Relaxed structures: AlCu

One point defect at a time was put into AlCu: Cu-on-Al antisite (next to 5 Al and 6 Cu); Al-on-Cu antisite (site 1 of 3). The perfect cell has 30 atoms. Its lattice was held, and the atoms relaxed.

AlCu (C2/m), relaxed in PBE:
{"group": "C2/m", "cell": {"a": 12.102, "b": 4.098, "c": 6.923, "beta": 124.75}, "sites": [["Al", "2d", 0, 0.5, 0.5], ["Al", "4i", 0.1217, 0.5, 0.2384], ["Al", "4i", 0.1555, 0, 0.8506], ["Cu", "2a", 0, 0, 0], ["Cu", "4i", 0.109, 0, 0.4461], ["Cu", "4i", 0.2419, 0.5, 0.7246]]}

A neutral Cu-on-Al antisite (next to 5 Al and 6 Cu) in AlCu (C2/m), 30-atom cell, relaxed in PBE:
30
Lattice="-3.9591 0 5.6787 6.0509 -6.1468 0.0145 6.0509 6.1468 0.0145" pbc="T T T"
Cu 6.023 2.049 0.027
Al 3.557 -2.051 0.843
Al 9.607 0.002 0.857
Cu 3.488 2.049 0.876
Al 6.649 -4.098 1.359
Al 6.578 0.01 1.368
Al 6.578 4.088 1.368
Cu 8.028 -2.008 1.638
Cu 1.977 -0.041 1.624
Cu 8.093 2.049 1.584
Cu 5.565 -2.037 2.548
Cu -0.486 -0.012 2.534
Cu 5.66 2.049 2.573
Al 4.087 -4.098 2.838
Al 4.08 0.067 2.755
Al 4.08 4.031 2.755
Cu 2.579 -2.048 3.173
Cu 8.63 -0.001 3.187
Cu 2.528 2.049 3.178
Cu 0.046 -2.036 4.111
Cu 6.096 -0.013 4.126
Cu 0.084 2.049 4.09
Al 1.57 -4.098 4.333
Al 1.567 0 4.337
Al 1.567 4.098 4.337
Al 4.546 2.049 4.839
Al 4.622 -2.146 4.916
Al -1.429 0.098 4.901
Cu 2.096 -2.05 5.689
Cu -3.955 0.001 5.675

A neutral Al-on-Cu antisite (site 1 of 3) in AlCu (C2/m), 30-atom cell, relaxed in PBE:
{"group": "C2/m", "cell": {"a": 12.102, "b": 12.294, "c": 6.923, "beta": 124.75}, "sites": [["Al", "2a", 0, 0, 0], ["Al", "2d", 0, 0.5, 0.5], ["Al", "4h", 0, 0.1648, 0.5], ["Al", "4i", 0.1205, 0.5, 0.2421], ["Al", "4i", 0.164, 0, 0.845], ["Al", "8j", 0.1297, 0.1729, 0.2537], ["Al", "8j", 0.1568, 0.3326, 0.8524], ["Cu", "4g", 0, 0.3335, 0], ["Cu", "4i", 0.1037, 0, 0.4325], ["Cu", "4i", 0.2457, 0.5, 0.7336], ["Cu", "8j", 0.1043, 0.3347, 0.4467], ["Cu", "8j", 0.2417, 0.1647, 0.7241]]}
